RbZnAs (P4/nmm)

This crystal was derived from KZnAs (P4/nmm) by replacing K by Rb.

VASP relaxed the cell in HSE06, with PBE PAW potentials (Zn, As, Rb_sv), a 520 eV cutoff, Gaussian smearing of 0.1 eV, 25% exact exchange screened at 0.2 1/Å, and energies, forces and stresses corrected to twice the k-points along each axis by r2SCAN's change. A copy was also relaxed with r2SCAN (VASP) and the machine-learned potential PET-MAD-S 1.6.

Computing times, on virtual CPUs of a shared Intel Xeon server
Method | k-points | One run
HSE06 (VASP) | 4×4×2 | 6 min on 6 CPUs
r2SCAN (VASP) | 9×9×5 | 4.6 min on 2 CPUs
r2SCAN+rVV10 (VASP) | 9×9×5 | 9.2 min on 1 CPU
r2SCAN0 (VASP) | 4×4×2 | 2.8 min on 12 CPUs
PET-MAD-S 1.6 | n/a | under 1 s on 1 CPU
One run is the wall time to compute the 6-atom cell from scratch, at fixed geometry with those k-points, plus any analysis of its bands, orbitals and charges, which differs between methods. Semilocal runs correct the energies, forces and stresses of HSE06 (VASP) and r2SCAN0 (VASP) for a coarse k-mesh, and a single run's time leaves them out.

The HSE06 k-mesh is coarse, which can put its gap about 0.05 eV off.

The crystal is tetragonal (P4/nmm). Its primitive cell in JSON:
{"lattice_angstrom": [[4.3853, 0.0, 0.0], [0.0, 4.3853, 0.0], [0.0, 0.0, 8.3416]], "species": ["Rb", "Rb", "Zn", "Zn", "As", "As"], "fractional": [[0.5, 0.0, 0.3414], [0.0, 0.5, 0.6586], [0.0, 0.0, 0.0], [0.5, 0.5, 0.0], [0.5, 0.0, 0.8271], [0.0, 0.5, 0.1729]]}

At 0 K, PBEsol in the program Quantum ESPRESSO finds no imaginary vibration at the zone centre.

Property | HSE06 | r2SCAN | PET-MAD-S 1.6
Band gap (eV) | 0.63 | 0.16 | n/a
Formation energy (eV/atom) | −0.494 | −0.530 | −0.543
Volume per atom (Å³) | 26.74 | 26.31 | 26.44
Bulk modulus (GPa) | n/a | n/a | 21
Shear modulus (GPa) | n/a | n/a | 16
Debye temperature from elasticity (K) | n/a | n/a | 202

In HSE06 the valence edge is mainly As p; the conduction edge is mainly Zn s. r2SCAN0 typically makes a semiconductor's gap 0.7 eV too wide. The hybrid r2SCAN0 in the program VASP disagrees on the band gap, giving 1.51 eV. N12 in the program VASP disagrees on the formation energy, giving −0.308 eV/atom.